Relaxed structures: Mo3Ir2Cu3

One point defect at a time was put into Mo3Ir2Cu3: Cu vacancy; Ir vacancy. The perfect cell has 32 atoms. Its lattice was held, and the atoms relaxed.

A neutral Cu vacancy in Mo3Ir2Cu3 (R32), 32-atom cell, relaxed in r2SCAN:
{"group": "C2", "cell": {"a": 9.675, "b": 14.238, "c": 7.653, "beta": 121.83}, "sites": [["Cu", "2b", 0, 0.3639, 0.5], ["Cu", "4c", 0.0367, 0.32, 0.856], ["Cu", "4c", 0.0436, 0.8207, 0.8623], ["Cu", "4c", 0.2061, 0.0691, 0.6385], ["Cu", "4c", 0.216, 0.5716, 0.6434], ["Cu", "4c", 0.2471, 0.6089, 0.9935], ["Ir", "4c", 0.0059, 0.9993, 0.7507], ["Ir", "4c", 0.0086, 0.4989, 0.2628], ["Ir", "4c", 0.2457, 0.7525, 0.7525], ["Ir", "4c", 0.2498, 0.7495, 0.2497], ["Mo", "2a", 0, 0.1437, 0], ["Mo", "2a", 0, 0.6416, 0], ["Mo", "4c", 0.0363, 0.1785, 0.3566], ["Mo", "4c", 0.038, 0.6793, 0.3597], ["Mo", "4c", 0.2057, 0.4315, 0.132], ["Mo", "4c", 0.2193, 0.9276, 0.1506], ["Mo", "4c", 0.2285, 0.888, 0.4953]]}

A neutral Cu vacancy in Mo3Ir2Cu3 (R32), 32-atom cell, relaxed in PBEsol:
{"group": "C2", "cell": {"a": 9.627, "b": 14.167, "c": 7.615, "beta": 121.83}, "sites": [["Cu", "2b", 0, 0.3639, 0.5], ["Cu", "4c", 0.0366, 0.3201, 0.856], ["Cu", "4c", 0.0436, 0.8208, 0.8619], ["Cu", "4c", 0.2056, 0.0688, 0.6382], ["Cu", "4c", 0.2155, 0.5716, 0.6431], ["Cu", "4c", 0.2473, 0.6091, 0.9939], ["Ir", "4c", 0.0056, 0.9995, 0.7517], ["Ir", "4c", 0.0083, 0.4991, 0.2627], ["Ir", "4c", 0.2457, 0.7523, 0.7527], ["Ir", "4c", 0.2497, 0.7494, 0.2497], ["Mo", "2a", 0, 0.1433, 0], ["Mo", "2a", 0, 0.6409, 0], ["Mo", "4c", 0.0371, 0.1789, 0.3575], ["Mo", "4c", 0.0387, 0.6796, 0.36], ["Mo", "4c", 0.2056, 0.4315, 0.1319], ["Mo", "4c", 0.2183, 0.9278, 0.1502], ["Mo", "4c", 0.2293, 0.8875, 0.4961]]}

A neutral Ir vacancy in Mo3Ir2Cu3 (R32), 32-atom cell, relaxed in r2SCAN:
{"group": "R3", "cell": {"a": 14.238, "c": 7.653}, "sites": [["Cu", "9b", 0.022, 0.839, 0.3303], ["Cu", "9b", 0.0239, 0.3352, 0.3288], ["Cu", "9b", 0.1376, 0.1362, 0.9981], ["Cu", "9b", 0.1661, 0.6914, 0.3338], ["Ir", "3a", 0, 0, 0.7454], ["Ir", "9b", 0.0031, 0.5025, 0.7561], ["Ir", "9b", 0.1636, 0.8301, 0.576], ["Mo", "9b", 0.0012, 0.1453, 0.5032], ["Mo", "9b", 0.0251, 0.1932, 0.8374], ["Mo", "9b", 0.028, 0.6913, 0.8316], ["Mo", "9b", 0.1684, 0.4757, 0.8406]]}

A neutral Ir vacancy in Mo3Ir2Cu3 (R32), 32-atom cell, relaxed in PBEsol:
{"group": "R3", "cell": {"a": 14.167, "c": 7.615}, "sites": [["Cu", "9b", 0.0223, 0.8387, 0.3304], ["Cu", "9b", 0.0237, 0.3349, 0.3285], ["Cu", "9b", 0.1382, 0.1368, 0.9977], ["Cu", "9b", 0.166, 0.6914, 0.3331], ["Ir", "3a", 0, 0, 0.7474], ["Ir", "9b", 0.003, 0.5026, 0.7562], ["Ir", "9b", 0.1642, 0.8305, 0.5766], ["Mo", "9b", 0.0009, 0.1449, 0.5026], ["Mo", "9b", 0.0259, 0.1938, 0.8363], ["Mo", "9b", 0.0282, 0.6922, 0.8325], ["Mo", "9b", 0.1692, 0.4766, 0.8413]]}
